Relaxed structures: RhSnS

Superlattices of RhSnS and RhSiS were built with (001) interfaces. Each has n planes of Sn and then n of Si, and n was varied. Indices refer to the conventional cell of the ordered crystal (P21/c). Each stands free: its atoms and lattice relaxed, so the two kinds of layer share one in-plane lattice. The two pure crystals are given unstrained, in the same structure.

RhSnS (P21/c), relaxed in PBEsol (VASP):
{"group": "P2_1/c", "cell": {"a": 6.196, "b": 6.158, "c": 6.215, "beta": 112.12}, "sites": [["Rh", "4e", 0.2, 0.5157, 0.694], ["S", "4e", 0.1499, 0.6327, 0.3192], ["Sn", "4e", 0.3519, 0.1335, 0.6281]]}

Rh2SnSiS2 (P21), 2 + 2 superlattice, relaxed in PBEsol (VASP):
{"group": "P2_1", "cell": {"a": 5.986, "b": 6.018, "c": 6.025, "beta": 111.35}, "sites": [["Rh", "2a", 0.2003, 0.9905, 0.9535], ["Rh", "2a", 0.2228, 0.504, 0.4401], ["S", "2a", 0.156, 0.6339, 0.0624], ["S", "2a", 0.158, 0.8805, 0.5604], ["Si", "2a", 0.3511, 0.1268, 0.3774], ["Sn", "2a", 0.3552, 0.3644, 0.873]]}

Rh2SnSiS2 (P-1), 4 + 4 superlattice, relaxed in PBEsol (VASP):
{"group": "P-1", "cell": {"a": 5.981, "b": 6.003, "c": 11.348, "alpha": 90.02, "beta": 98.12, "gamma": 90.08}, "sites": [["Rh", "2i", 0.0958, 0.9868, 0.8959], ["Rh", "2i", 0.1326, 0.5056, 0.3563], ["Rh", "2i", 0.36, 0.5213, 0.1603], ["Rh", "2i", 0.3694, 0.0015, 0.5926], ["S", "2i", 0.0114, 0.3708, 0.1635], ["S", "2i", 0.2453, 0.1234, 0.4031], ["S", "2i", 0.2504, 0.8712, 0.0906], ["S", "2i", 0.4851, 0.3757, 0.6479], ["Si", "2i", 0.034, 0.1222, 0.6824], ["Si", "2i", 0.2015, 0.6267, 0.5607], ["Sn", "2i", 0.2838, 0.3665, 0.9377], ["Sn", "2i", 0.4524, 0.8605, 0.808]]}

RhSiS (P21/c), relaxed in PBEsol (VASP):
{"group": "P2_1/c", "cell": {"a": 5.745, "b": 5.829, "c": 5.817, "beta": 110.09}, "sites": [["Rh", "4e", 0.2226, 0.0019, 0.1987], ["S", "4e", 0.1646, 0.6208, 0.3023], ["Si", "4e", 0.3557, 0.1267, 0.6198]]}
